Ru3In2B2 (Cmmm)

Ru3In2B2 was derived from Ru3Al2B2 (Cmmm) by replacing Al by In.

Method
We optimised the atoms and lattice with plane-wave r2SCAN in our DFT code, keeping the symmetry. For comparison we relaxed it with the hybrid HSE06 (our DFT code), PBEsol (our DFT code) and the machine-learned potential PET-MAD-S 1.6.

Computing times, on virtual CPUs of a shared AMD EPYC server
Method | k-points | One run
r2SCAN (our DFT code) | 13×12×12 | 2.2 min on 1 CPU
r2SCAN (VASP) | 13×12×12 | not given
PBEsol (our DFT code) | 13×12×12 | 83 s on 1 CPU
r2SCAN+SOC (our DFT code) | 13×12×12 | 98 s on 4 CPUs
TM (VASP) | 13×12×12 | not given
HSE06 (our DFT code) | 11×10×10 | 50 s on 12 CPUs
PET-MAD-S 1.6 | n/a | under 1 s on 1 CPU
One run is the wall time to compute the 7-atom cell from scratch, at fixed geometry with those k-points, plus any analysis of its bands, orbitals and charges, which differs between methods.

HSE06 tends to make a metal's bands too wide and its moments too large, so a GGA is often nearer to measurement. The density of states is a broadened average over interpolated bands, and can be 20% or more from the value at the Fermi level itself.

Structure
The crystal is orthorhombic (Cmmm). Its primitive cell in POSCAR format:
Ru3In2B2
1.0
0 0 -2.9191
-2.9875 0 0
-1.4937 10.52 0
B In Ru
2 2 3
Direct
0.5 0.7255 0.5491
0.5 0.2745 0.4509
0.5 0.5878 0.8244
0.5 0.4122 0.1756
0 0 0
0 0.8118 0.3764
0 0.1882 0.6236

Properties
Formation energy (eV/atom): r2SCAN gives −0.078, HSE06 gives −0.137, PBEsol gives −0.064, PET-MAD-S 1.6 gives −0.092
Volume per atom (Å³): r2SCAN gives 13.11, HSE06 gives 12.98, PBEsol gives 12.91, PET-MAD-S 1.6 gives 13.14
Bulk modulus (GPa): r2SCAN gives 193, PBEsol gives 202
Density of states at E_F (states/eV per atom): r2SCAN gives 0.53, HSE06 gives 0.38, PBEsol gives 0.56
Shear modulus (GPa): r2SCAN gives 63, PBEsol gives 68
Debye temperature from elasticity (K): r2SCAN gives 356, PBEsol gives 368
Highest phonon at Γ (cm⁻¹): HSE06 gives 748, PBEsol gives 802, PET-MAD-S 1.6 gives 798

It has no band gap in r2SCAN, and the states at the Fermi level are mainly Ru d. It has none in HSE06 either.

Stability
At 0 K, PBEsol finds no imaginary vibration at the zone centre, though HSE06 finds it unstable, with imaginary vibration at the zone centre (down to 39i cm⁻¹).